Relaxed structures: Ge3SiC

Films of Ge3SiC with (010) faces were cut to different thicknesses. Each has the bulk's composition, and bare surfaces. Indices refer to the conventional cell of the ordered crystal (Cm). The in-plane lattice was held at the bulk's, and all atoms relaxed.

The (010) surface of Ge3SiC (Cm), 3.7 Å film, relaxed in r2SCAN:
20
Lattice="10.9861 0.0185 0 -2.6147 8.6184 0 0 0 14.8287" pbc="T T F"
Ge 7.554 1.323 5.531
Ge 9.137 4.953 6.049
Si 3.317 6.166 5.972
Ge 5.051 7.707 6.619
Ge 9.019 2.674 6.972
Ge 6.956 5.274 6.999
Si 6.029 2.112 7.158
Ge 3.794 4.165 7.15
C 5.656 3.875 7.264
C 6.663 7.127 7.348
C 2.477 2.809 7.48
C -1.144 8.175 7.565
Si -0.772 6.412 7.671
Ge 7.98 8.484 7.678
Ge 2.77 0.955 7.829
Ge 2.218 6.974 7.857
Ge 0.865 3.388 8.21
Ge 4.952 0.634 8.78
Si 10.118 1.866 8.857
Ge 0.753 5.623 9.297

The (010) surface of Ge3SiC (Cm), 3.7 Å film, relaxed in PBEsol:
20
Lattice="10.9695 0.0002 0 -2.6251 8.6143 0 0 0 14.8287" pbc="T T F"
Ge 7.561 1.313 5.532
Si 3.311 6.145 5.915
Ge 9.132 4.919 6.048
Ge 5.008 7.695 6.645
Ge 8.991 2.652 7.025
Ge 6.941 5.26 6.998
Ge 3.772 4.163 7.143
Si 6.017 2.102 7.155
C 5.637 3.867 7.261
C 6.636 7.109 7.356
C 2.463 2.802 7.473
C -1.161 8.174 7.567
Si -0.781 6.409 7.673
Ge 7.944 8.471 7.686
Ge 2.768 0.953 7.831
Ge 2.193 6.96 7.803
Ge 0.836 3.388 8.183
Ge 4.96 0.612 8.781
Si 10.108 1.838 8.914
Ge 0.764 5.62 9.297

The (010) surface of Ge3SiC (Cm), 5.5 Å film, relaxed in r2SCAN:
30
Lattice="10.9861 0.0185 0 -2.6147 8.6184 0 0 0 16.6573" pbc="T T F"
Ge 8.084 5.263 5.987
Si 3.619 5.991 5.951
Ge 6.82 1.224 6.096
Ge 2.279 1.034 6.336
Ge 8.669 2.964 6.711
Ge 5.223 7.65 6.841
Ge 4.282 3.873 6.905
Si -1.062 6.404 7.079
C -1.143 8.26 7.547
C 2.951 2.488 7.576
Ge 5.544 0.404 8.329
Si 10.239 2.216 8.329
Si 6.815 2.516 8.329
Ge 1.283 3.361 8.329
C 5.642 3.924 8.329
Ge 7.097 5.416 8.329
Ge 0.811 5.727 8.329
Ge 3.19 6.244 8.329
C 6.498 7.345 8.329
Ge 8.033 8.582 8.329
C 2.951 2.488 9.081
C -1.143 8.26 9.111
Si -1.062 6.404 9.578
Ge 4.282 3.873 9.753
Ge 5.223 7.65 9.816
Ge 8.669 2.964 9.946
Ge 2.279 1.034 10.321
Ge 6.82 1.224 10.561
Ge 8.084 5.263 10.671
Si 3.619 5.991 10.707

The (010) surface of Ge3SiC (Cm), 5.5 Å film, relaxed in PBEsol:
30
Lattice="10.9695 0.0002 0 -2.6251 8.6143 0 0 0 16.6573" pbc="T T F"
Si 3.59 5.97 5.949
Ge 8.023 5.255 5.96
Ge 6.788 1.232 6.099
Ge 2.268 1.032 6.334
Ge 8.662 2.97 6.711
Ge 5.189 7.644 6.846
Ge 4.301 3.842 6.889
Si -1.109 6.389 7.079
C 2.977 2.464 7.581
C -1.149 8.247 7.554
Ge 5.524 0.372 8.329
Si 10.237 2.209 8.329
Si 6.81 2.499 8.329
Ge 1.31 3.363 8.329
C 5.645 3.92 8.329
Ge 7.087 5.404 8.329
Ge 0.798 5.738 8.329
Ge 3.206 6.193 8.329
C 6.472 7.326 8.329
Ge 7.998 8.562 8.329
C 2.977 2.464 9.076
C -1.149 8.247 9.103
Si -1.109 6.389 9.579
Ge 4.301 3.842 9.768
Ge 5.189 7.644 9.812
Ge 8.662 2.97 9.946
Ge 2.268 1.032 10.323
Ge 6.788 1.232 10.558
Ge 8.023 5.255 10.697
Si 3.59 5.97 10.709

The (010) surface of Ge3SiC (Cm), 7.3 Å film, relaxed in r2SCAN:
40
Lattice="10.9861 0.0185 0 -2.6147 8.6184 0 0 0 18.486" pbc="T T F"
Si 3.86 6.162 5.792
Ge 7.014 1.242 6.124
Ge 8.035 5.042 6.066
Ge 2.698 0.893 6.656
Ge 8.725 2.793 6.811
Si -1.126 6.439 6.792
Ge 4.147 4.047 6.944
Ge 5.345 7.652 6.942
C -1.319 8.209 6.888
C 2.725 2.755 7.01
Ge 2.77 6.892 7.922
Ge 0.667 5.669 8.119
Ge 4.465 0.522 8.26
Ge 1.423 3.323 8.324
Ge 6.979 5.241 8.343
Ge 8.344 8.414 8.325
Si -0.602 2.08 8.376
Si 6.218 2.168 8.389
C 6.628 7.245 8.423
C 5.411 3.892 8.455
C -1.389 8.192 10.031
Ge 2.793 0.922 10.143
C 2.442 2.926 10.063
Si 3.584 6.398 10.11
Si -0.583 6.468 10.097
Ge 4.158 4.096 10.161
Ge 8.65 4.84 10.226
Ge 5.609 7.641 10.162
Ge 7.467 1.369 10.367
Ge 9.57 2.593 10.564
Ge 1.16 3.333 11.544
C 6.911 7.073 11.476
Ge 8.333 8.365 11.542
C 5.482 3.909 11.598
Si 5.675 2.14 11.694
Ge 1.924 7.093 11.675
Ge 6.884 5.211 11.83
Ge 3.85 0.723 12.42
Ge 0.214 5.542 12.362
Si -0.325 1.843 12.694

The (010) surface of Ge3SiC (Cm), 7.3 Å film, relaxed in PBEsol:
40
Lattice="10.9695 0.0002 0 -2.6251 8.6143 0 0 0 18.486" pbc="T T F"
Si 3.907 6.135 5.74
Ge 6.933 1.189 6.144
Ge 7.957 5.024 6.089
Ge 2.693 0.879 6.684
Si -1.165 6.422 6.823
Ge 8.629 2.77 6.865
Ge 4.16 4.037 6.936
C -1.341 8.202 6.893
C 2.728 2.75 6.993
Ge 5.346 7.633 6.953
Ge 2.812 6.871 7.866
Ge 0.683 5.667 8.086
Ge 4.5 0.509 8.257
Ge 1.421 3.315 8.307
Ge 8.311 8.397 8.341
Si -0.628 2.085 8.396
Si 6.239 2.195 8.431
Ge 6.951 5.237 8.379
C 5.39 3.898 8.48
C 6.607 7.237 8.451
C 2.435 2.93 10.035
C -1.408 8.205 10.006
Ge 2.779 0.93 10.106
Ge 4.138 4.09 10.145
Si 3.544 6.392 10.09
Si -0.558 6.502 10.055
Ge 8.673 4.816 10.229
Ge 5.593 7.622 10.179
Ge 7.48 1.36 10.4
Ge 9.609 2.564 10.62
Ge 1.174 3.326 11.533
C 6.9 7.057 11.493
C 5.456 3.895 11.593
Ge 1.831 7.077 11.621
Ge 8.332 8.345 11.55
Si 5.632 2.115 11.663
Ge 6.865 5.186 11.802
Ge 0.136 5.496 12.342
Ge 3.785 0.717 12.397
Si -0.266 1.828 12.746
